Relaxed structures: BiSbTe3

Sheets with different numbers of (001) layers were taken from layered BiSbTe3, stacked as in the bulk. Indices refer to the conventional cell of the ordered crystal (P21/m). On the hexagonal axes of the simpler crystal in which Sb and Bi aren't told apart, (001) is of the type {0001}. Each sheet stands free in vacuum, and its atoms and in-plane lattice relaxed.

BiSbTe3 (P21/m), relaxed in PBE+D3(BJ) (VASP):
{"group": "P2_1/m", "cell": {"a": 7.496, "b": 4.321, "c": 10.457, "beta": 103.36}, "sites": [["Bi", "2e", 0.1447, 0.75, 0.1904], ["Sb", "2e", 0.3483, 0.75, 0.7974], ["Te", "2e", 0.0293, 0.25, 0.3648], ["Te", "2e", 0.2572, 0.25, 0.996], ["Te", "2e", 0.4589, 0.25, 0.633]]}
